Relaxed structures: Mg4CdSnS6

In Mg4CdSnS6, every Mg atom was replaced by Be, Cu or Pb. Each began in the structure of Mg4CdSnS6, and the atoms and the lattice relaxed within its symmetry.

Mg4CdSnS6 (P2/m), relaxed in PBEsol:
{"group": "P2/m", "cell": {"a": 6.491, "b": 3.755, "c": 9.31, "beta": 90.13}, "sites": [["Cd", "1e", 0.5, 0.5, 0], ["Mg", "2m", 0.3335, 0, 0.6565], ["Mg", "2n", 0.1674, 0.5, 0.3392], ["S", "1c", 0, 0, 0.5], ["S", "1h", 0.5, 0.5, 0.5], ["S", "2m", 0.3432, 0, 0.1819], ["S", "2n", 0.1754, 0.5, 0.8116], ["Sn", "1a", 0, 0, 0]]}

Mg4CdSnS6 (P2/m), relaxed in HSE12s:
{"group": "P2/m", "cell": {"a": 6.519, "b": 3.768, "c": 9.35, "beta": 90.12}, "sites": [["Cd", "1e", 0.5, 0.5, 0], ["Mg", "2m", 0.3337, 0, 0.6565], ["Mg", "2n", 0.1675, 0.5, 0.3403], ["S", "1c", 0, 0, 0.5], ["S", "1h", 0.5, 0.5, 0.5], ["S", "2m", 0.3427, 0, 0.183], ["S", "2n", 0.1748, 0.5, 0.8105], ["Sn", "1a", 0, 0, 0]]}

Be4CdSnS6 (P2/m), unstable to distortion according to a learned potential, relaxed in HSE06 (doubtful: it relaxed to a cell whose proportions differ from the given one's by over 8%):
{"group": "P2/m", "cell": {"a": 6.522, "b": 3.335, "c": 8.987, "beta": 93.62}, "sites": [["Be", "2m", 0.4077, 0, 0.3117], ["Be", "2n", 0.1947, 0.5, 0.6116], ["Cd", "1e", 0.5, 0.5, 0], ["S", "1c", 0, 0, 0.5], ["S", "1h", 0.5, 0.5, 0.5], ["S", "2m", 0.2958, 0, 0.7773], ["S", "2n", 0.2434, 0.5, 0.1976], ["Sn", "1a", 0, 0, 0]]}

Be4CdSnS6 (P2/m), unstable to distortion according to a learned potential, relaxed in HSE12s (doubtful: it relaxed to a cell whose proportions differ from the given one's by over 8%):
{"group": "P2/m", "cell": {"a": 6.529, "b": 3.335, "c": 8.973, "beta": 93.76}, "sites": [["Be", "2m", 0.4075, 0, 0.3112], ["Be", "2n", 0.1949, 0.5, 0.6115], ["Cd", "1e", 0.5, 0.5, 0], ["S", "1c", 0, 0, 0.5], ["S", "1h", 0.5, 0.5, 0.5], ["S", "2m", 0.2967, 0, 0.7779], ["S", "2n", 0.2433, 0.5, 0.1972], ["Sn", "1a", 0, 0, 0]]}

Cu4CdSnS6 (P2/m), unstable to distortion according to a learned potential, relaxed in HSE06:
{"group": "P2/m", "cell": {"a": 6.808, "b": 3.557, "c": 9.077, "beta": 96.51}, "sites": [["Cd", "1e", 0.5, 0.5, 0], ["Cu", "2m", 0.3073, 0, 0.4246], ["Cu", "2n", 0.1705, 0.5, 0.655], ["S", "1c", 0, 0, 0.5], ["S", "1h", 0.5, 0.5, 0.5], ["S", "2m", 0.2613, 0, 0.8168], ["S", "2n", 0.2016, 0.5, 0.1509], ["Sn", "1a", 0, 0, 0]]}

Cu4CdSnS6 (P2/m), unstable to distortion according to a learned potential, relaxed in HSE12s:
{"group": "P2/m", "cell": {"a": 6.783, "b": 3.55, "c": 9.066, "beta": 96.53}, "sites": [["Cd", "1e", 0.5, 0.5, 0], ["Cu", "2m", 0.3074, 0, 0.4146], ["Cu", "2n", 0.1724, 0.5, 0.654], ["S", "1c", 0, 0, 0.5], ["S", "1h", 0.5, 0.5, 0.5], ["S", "2m", 0.2631, 0, 0.8189], ["S", "2n", 0.1998, 0.5, 0.1516], ["Sn", "1a", 0, 0, 0]]}

Pb4CdSnS6 (P2/m), relaxed in HSE06:
{"group": "P2/m", "cell": {"a": 7.177, "b": 4.142, "c": 10.153, "beta": 90.03}, "sites": [["Cd", "1e", 0.5, 0.5, 0], ["Pb", "2m", 0.3354, 0, 0.3244], ["Pb", "2n", 0.17, 0.5, 0.6699], ["S", "1c", 0, 0, 0.5], ["S", "1h", 0.5, 0.5, 0.5], ["S", "2m", 0.343, 0, 0.8499], ["S", "2n", 0.1763, 0.5, 0.1544], ["Sn", "1a", 0, 0, 0]]}

Pb4CdSnS6 (P2/m), relaxed in HSE12s:
{"group": "P2/m", "cell": {"a": 7.167, "b": 4.136, "c": 10.142, "beta": 90.03}, "sites": [["Cd", "1e", 0.5, 0.5, 0], ["Pb", "2m", 0.3355, 0, 0.3241], ["Pb", "2n", 0.1702, 0.5, 0.6695], ["S", "1c", 0, 0, 0.5], ["S", "1h", 0.5, 0.5, 0.5], ["S", "2m", 0.3427, 0, 0.8497], ["S", "2n", 0.1763, 0.5, 0.1543], ["Sn", "1a", 0, 0, 0]]}
